Crystal record: Cs4CdZnSn2 (C2/m)

This crystal was derived from Cs4CdZnPb2 (C2/m) by replacing Pb by Sn.

Method
Structure relaxed by r2SCAN in the program VASP. Also run on that structure: the hybrid HSE06 (VASP). Relaxed separately: PBEsol (VASP) and the machine-learned potential MACE-MPA-0.

Computing times, on virtual CPUs of a shared Intel Xeon server
Method | k-points | One run
r2SCAN (VASP) | 4×4×4 | not given
r2SCAN (GPAW) | 4×4×4 | 3.4 min on 8 CPUs
PBEsol (VASP) | 4×4×4 | not given
revTPSS (VASP) | 4×4×4 | not given
revM06 (VASP) | 2×2×2 | not given
HSE06 (VASP) | 2×2×2 | not given
MACE-MPA-0 | n/a | under 1 s on 1 CPU
One run is the wall time to compute the 8-atom cell from scratch, at fixed geometry with those k-points, plus any analysis of its bands, orbitals and charges, which differs between methods.

Properties
Property | r2SCAN | HSE06 | PBEsol | MACE-MPA-0
Band gap (eV) | 0.65 | 0.86 | 0.39 | n/a
Formation energy (eV/atom) | −0.279 | n/a | −0.201 | −0.158
Volume per atom (Å³) | 45.58 | n/a | 43.03 | 45.29
Bulk modulus (GPa) | n/a | n/a | n/a | 13
Harmonic-mean electron mass (m_e) | 0.626 | n/a | 0.491 | n/a
Harmonic-mean hole mass (m_e) | 0.82 | n/a | 0.57 | n/a

In r2SCAN the gap is direct; the valence edge is mainly Sn p. revM06 typically makes a semiconductor's gap 1.3 eV too wide. The hybrid revM06 in the program VASP disagrees on the band gap, giving 2.00 eV.

Stability
At 0 K, MACE-MPA-0 finds no imaginary vibration in a supercell of 64 atoms.

Structure
The crystal is monoclinic, C2/m (No. 12), with a = 8.544 Å, b = 12.077 Å, c = 7.068 Å, β = 90.7°. Its sites are Zn 2c (0, 0, 1/2); Cd 2a (0, 0, 0); Cs 8j (0.346, 0.1663, 0.251); Sn 4i (0.235, 0, 0.737).